Relaxed structures: Ag3Co3Sn2

One point defect at a time was put into Ag3Co3Sn2: Co vacancy (11-fold site); Sn vacancy. The perfect cell has 32 atoms. Its lattice was held, and the atoms relaxed.

A neutral Co vacancy (11-fold site) in Ag3Co3Sn2 (R-3m), 32-atom cell, spin-polarized, relaxed in PBE:
{"group": "R3m", "cell": {"a": 9.016, "c": 22.023}, "sites": [["Ag", "3a", 0, 0, 0.1298], ["Ag", "3a", 0, 0, 0.8697], ["Ag", "3a", 0, 0, 0.9989], ["Ag", "9b", 0.0014, 0.5007, 0.0001], ["Ag", "9b", 0.1685, 0.3371, 0.4655], ["Ag", "9b", 0.1701, 0.3402, 0.2023], ["Co", "3a", 0, 0, 0.3923], ["Co", "3a", 0, 0, 0.4953], ["Co", "9b", 0.0019, 0.501, 0.3913], ["Co", "9b", 0.1672, 0.3344, 0.9414], ["Co", "9b", 0.1681, 0.3363, 0.8338], ["Sn", "3a", 0, 0, 0.2633], ["Sn", "3a", 0, 0, 0.7343], ["Sn", "9b", 0.002, 0.501, 0.7351], ["Sn", "9b", 0.0044, 0.5022, 0.2666]]}

A neutral Sn vacancy in Ag3Co3Sn2 (R-3m), 32-atom cell, spin-polarized, relaxed in PBE:
{"group": "R3m", "cell": {"a": 9.016, "c": 22.023}, "sites": [["Ag", "3a", 0, 0, 0.0019], ["Ag", "3a", 0, 0, 0.128], ["Ag", "3a", 0, 0, 0.8711], ["Ag", "9b", 0.1744, 0.3488, 0.2017], ["Ag", "9b", 0.1819, 0.3638, 0.3353], ["Ag", "9b", 0.1846, 0.3691, 0.463], ["Co", "3a", 0, 0, 0.3691], ["Co", "3a", 0, 0, 0.4783], ["Co", "3a", 0, 0, 0.5903], ["Co", "9b", 0.1689, 0.3378, 0.9481], ["Co", "9b", 0.1705, 0.3409, 0.8393], ["Co", "9b", 0.1724, 0.3447, 0.731], ["Sn", "3a", 0, 0, 0.2537], ["Sn", "9b", 0.1677, 0.3354, 0.6012], ["Sn", "9b", 0.1757, 0.3513, 0.0714]]}
